Relaxed structures: Hf4ZrS10

Sheets with different numbers of layers were taken from layered Hf4ZrS10, stacked as in the bulk. Each sheet stands free in vacuum, and its atoms and in-plane lattice relaxed.

Hf4ZrS10 (C2/m), relaxed in PBE+D3(BJ) (VASP):
{"group": "C2/m", "cell": {"a": 21.973, "b": 3.607, "c": 8.488, "beta": 105.83}, "sites": [["Hf", "4i", 0.1002, 0.5, 0.799], ["Hf", "4i", 0.2, 0, 0.5996], ["S", "4i", 0.0165, 0, 0.7131], ["S", "4i", 0.085, 0.5, 0.0843], ["S", "4i", 0.1163, 0.5, 0.5142], ["S", "4i", 0.184, 0, 0.8842], ["S", "4i", 0.2162, 0, 0.315], ["Zr", "2a", 0, 0, 0]]}

A sheet of Hf4ZrS10 (C2/m), 1 layer, relaxed in PBE+D3(BJ) (VASP):
15
Lattice="15.7602 -0.0014 0 -0.4155 3.5965 0 0 0 15.9224" pbc="T T F"
S 4.152 0.48 6.515
S 10.358 1.197 6.505
S 0.854 1.921 6.503
S 7.048 2.637 6.51
S 13.252 3.353 6.5
Zr 0 0 7.961
Hf 6.225 0.719 7.963
Hf 12.431 1.436 7.953
Hf 2.913 2.159 7.969
Hf 9.12 2.876 7.959
S 2.093 0.242 9.422
S 8.297 0.959 9.413
S 14.49 1.674 9.42
S 4.987 2.398 9.417
S 11.192 3.115 9.407

A sheet of Hf4ZrS10 (C2/m), 2 layers, relaxed in PBE+D3(BJ) (VASP):
30
Lattice="15.7347 -0.0014 0 -0.4149 3.5907 0 0 0 21.6701" pbc="T T F"
S 4.148 0.479 6.496
S 10.342 1.195 6.49
S 0.853 1.918 6.485
S 7.038 2.633 6.494
S 13.231 3.348 6.485
Zr 0.002 0 7.949
Hf 6.216 0.718 7.949
Hf 12.413 1.434 7.94
Hf 9.107 2.872 7.946
Hf 2.909 2.155 7.95
S 2.093 0.242 9.404
S 8.284 0.957 9.399
S 14.469 1.672 9.406
S 4.979 2.395 9.401
S 11.176 3.111 9.393
S 4.121 0.476 12.266
S 10.357 1.197 12.277
S 0.82 1.914 12.269
S 7.064 2.636 12.264
S 13.249 3.35 12.271
Hf 15.732 -0.002 13.721
Zr 6.212 0.718 13.721
Hf 12.426 1.436 13.724
Hf 2.89 2.153 13.72
Hf 9.12 2.873 13.73
S 2.065 0.239 15.174
S 8.302 0.959 15.185
S 14.495 1.675 15.176
S 4.946 2.391 15.185
S 11.191 3.112 15.18
